Orthorhombic HfZrTi2S8 from first principles

HfZrTi2S8 was derived from HfZrTi2O8 (Amm2; itself made from ZrO2 by substitution) by replacing O by S.

The geometry is from PBE (420 eV cutoff) under symmetry constraints. Single-point runs followed with the hybrid HSE03. Values from the machine-learned potential MACE-MPA-0 follow a separate relaxation.

Computing times, on virtual CPUs of a shared Intel Xeon (Granite Rapids) server
Method | k-points | One run
PBE | 8×5×5 | 3.6 min on 1 CPU
HSE03 | 5×3×3 | 4.9 min on 2 CPUs
MACE-MPA-0 | n/a | under 1 s on 1 CPU
One run is the wall time to compute the 12-atom cell from scratch, at fixed geometry with those k-points, plus any analysis of its bands, orbitals and charges, which differs between methods.

The formation energy's elemental references include the S8 molecule.

The crystal is orthorhombic (Amm2). Its primitive cell in extended XYZ format, in Å:
12
Lattice="4.3612 0 0 0 4.2659 6.3042 0 -4.2659 6.3042" pbc="T T T"
S 0 0 1.295
S 0 0 10.631
S 2.181 -2.116 5.007
S 2.181 -2.102 8.282
S 0 0 7.585
S 0 0 4.319
S 2.181 2.116 5.007
S 2.181 2.102 8.282
Ti 0 -2.136 9.444
Ti 0 2.136 9.444
Zr 2.181 0 0.012
Hf 2.181 0 6.343

Hf has 8 S at 2.50 to 2.98 Å; Zr has 8 S at 2.52 to 2.95 Å; Ti has 8 S at 2.43 to 2.87 Å.

Property | PBE | HSE03 | MACE-MPA-0
Band gap (eV) | 0.20 | 0.79 | n/a
Formation energy (eV/atom) | −1.126 | n/a | −1.118
Volume per atom (Å³) | 19.55 | n/a | 19.23

At 0 K, MACE-MPA-0 finds it unstable against strain.